Relaxed structures: Y3CBi

Films of Y3CBi with (10-10) faces were cut to different thicknesses. Each has the bulk's composition, and bare surfaces. Indices refer to the conventional cell of the ordered crystal (P63/mmc). The in-plane lattice was held at the bulk's, and all atoms relaxed.

Y3CBi (P63/mmc), relaxed in PBEsol:
{"group": "P6_3/mmc", "cell": {"a": 6.746, "c": 5.93}, "sites": [["Bi", "2c", "1/3", "2/3", 0.25], ["C", "2a", 0, 0, 0], ["Y", "6h", 0.1602, 0.3204, 0.75]]}

Y3CBi (P63/mmc), relaxed in r2SCAN+SOC:
{"group": "P6_3/mmc", "cell": {"a": 6.813, "c": 6.088}, "sites": [["Bi", "2c", "1/3", "2/3", 0.25], ["C", "2a", 0, 0, 0], ["Y", "6h", 0.159, 0.3179, 0.75]]}

The (10-10) surface of Y3CBi (P63/mmc), 5.8 Å film, relaxed in r2SCAN:
10
Lattice="6.817 0 0 0 6.0848 0 0 0 16.8958" pbc="T T F"
Y 3.408 4.564 6.603
Bi 0 4.564 6.655
Y 1.804 1.521 7.416
Y 5.013 1.521 7.416
C 3.408 0 8.448
C 3.408 3.042 8.448
Y 1.804 4.564 9.479
Y 5.013 4.564 9.479
Bi 0 1.521 10.241
Y 3.408 1.521 10.293

The (10-10) surface of Y3CBi (P63/mmc), 5.8 Å film, relaxed in PBEsol:
10
Lattice="6.7459 0 0 0 5.9293 0 0 0 16.8958" pbc="T T F"
Y 3.373 4.447 6.605
Bi 0 4.447 6.667
Y 1.771 1.482 7.423
Y 4.975 1.482 7.423
C 3.373 0 8.448
C 3.373 2.965 8.448
Y 1.771 4.447 9.473
Y 4.975 4.447 9.473
Bi 0 1.482 10.229
Y 3.373 1.482 10.291

The (10-10) surface of Y3CBi (P63/mmc), 11.7 Å film, relaxed in r2SCAN:
20
Lattice="6.817 0 0 0 6.0848 0 0 0 22.7396" pbc="T T F"
Y 3.408 4.564 6.546
Bi 0 4.564 6.577
Y 1.81 1.521 7.423
Y 5.006 1.521 7.423
C 3.408 3.046 8.387
C 3.408 6.081 8.387
Y 1.775 4.564 9.363
Y 5.042 4.564 9.363
Y 3.408 1.521 10.269
Bi 0 1.521 10.394
Bi 3.408 4.564 12.346
Y 0 4.564 12.47
Y 1.633 1.521 13.377
Y 5.184 1.521 13.377
C 0 0.004 14.353
C 0 3.039 14.353
Y 1.598 4.564 15.317
Y 5.219 4.564 15.317
Y 0 1.521 16.194
Bi 3.408 1.521 16.163

The (10-10) surface of Y3CBi (P63/mmc), 11.7 Å film, relaxed in PBEsol:
20
Lattice="6.7459 0 0 0 5.9293 0 0 0 22.7396" pbc="T T F"
Bi 0 4.447 6.61
Y 3.373 4.447 6.586
Y 1.762 1.482 7.471
Y 4.984 1.482 7.471
C 3.373 2.968 8.414
C 3.373 5.926 8.414
Y 1.751 4.447 9.396
Y 4.995 4.447 9.396
Y 3.373 1.482 10.291
Bi 0 1.482 10.396
Bi 3.373 4.447 12.344
Y 0 4.447 12.449
Y 1.622 1.482 13.344
Y 5.124 1.482 13.344
C 0 0.004 14.325
C 0 2.961 14.325
Y 1.611 4.447 15.268
Y 5.135 4.447 15.268
Bi 3.373 1.482 16.13
Y 0 1.482 16.154

The (10-10) surface of Y3CBi (P63/mmc), 17.5 Å film, relaxed in r2SCAN:
30
Lattice="6.817 0 0 0 6.0848 0 0 0 28.5833" pbc="T T F"
Bi 0 4.564 6.549
Y 3.408 4.564 6.509
Y 1.813 1.521 7.381
Y 5.004 1.521 7.381
C 3.408 3.046 8.358
C 3.408 6.081 8.358
Y 1.776 4.564 9.328
Y 5.04 4.564 9.328
Y 3.408 1.521 10.23
Bi 0 1.521 10.366
Bi 3.408 4.564 12.325
Y 0 4.564 12.412
Y 1.628 1.521 13.36
Y 5.189 1.521 13.36
C 0 0 14.292
C 0 3.042 14.292
Y 1.628 4.564 15.224
Y 5.189 4.564 15.224
Y 0 1.521 16.171
Bi 3.408 1.521 16.259
Bi 0 4.564 18.218
Y 3.408 4.564 18.354
Y 1.776 1.521 19.255
Y 5.04 1.521 19.255
C 3.408 0.003 20.226
C 3.408 3.039 20.226
Y 1.813 4.564 21.203
Y 5.004 4.564 21.203
Bi 0 1.521 22.034
Y 3.408 1.521 22.074

The (10-10) surface of Y3CBi (P63/mmc), 17.5 Å film, relaxed in PBEsol:
30
Lattice="6.7459 0 0 0 5.9293 0 0 0 28.5833" pbc="T T F"
Bi 0 4.447 6.617
Y 3.373 4.447 6.587
Y 1.766 1.482 7.466
Y 4.98 1.482 7.466
C 3.373 2.968 8.417
C 3.373 5.926 8.417
Y 1.753 4.447 9.399
Y 4.993 4.447 9.399
Y 3.373 1.482 10.293
Bi 0 1.482 10.396
Bi 3.373 4.447 12.344
Y 0 4.447 12.422
Y 1.622 1.482 13.36
Y 5.124 1.482 13.36
C 0 0 14.292
C 0 2.965 14.292
Y 1.622 4.447 15.224
Y 5.124 4.447 15.224
Y 0 1.482 16.162
Bi 3.373 1.482 16.239
Bi 0 4.447 18.187
Y 3.373 4.447 18.291
Y 1.753 1.482 19.184
Y 4.993 1.482 19.184
C 3.373 0.003 20.167
C 3.373 2.961 20.167
Y 1.766 4.447 21.117
Y 4.98 4.447 21.117
Bi 0 1.482 21.966
Y 3.373 1.482 21.996

The (10-10) surface of Y3CBi (P63/mmc), 17.5 Å film, relaxed in r2SCAN+SOC:
30
Lattice="6.8125 0 0 0 6.0881 0 0 0 28.5833" pbc="T T F"
Y 3.406 4.566 6.511
Bi 0 4.566 6.56
Y 1.813 1.522 7.381
Y 4.999 1.522 7.381
C 3.406 3.047 8.361
C 3.406 6.085 8.361
Y 1.776 4.566 9.331
Y 5.036 4.566 9.331
Y 3.406 1.522 10.231
Bi 0 1.522 10.37
Bi 3.406 4.566 12.326
Y 0 4.566 12.413
Y 1.627 1.522 13.36
Y 5.186 1.522 13.36
C 0 0 14.292
C 0 3.044 14.292
Y 1.627 4.566 15.224
Y 5.186 4.566 15.224
Y 0 1.522 16.17
Bi 3.406 1.522 16.258
Bi 0 4.566 18.214
Y 3.406 4.566 18.352
Y 1.776 1.522 19.253
Y 5.036 1.522 19.253
C 3.406 0.003 20.222
C 3.406 3.041 20.222
Y 1.813 4.566 21.202
Y 4.999 4.566 21.202
Bi 0 1.522 22.024
Y 3.406 1.522 22.072
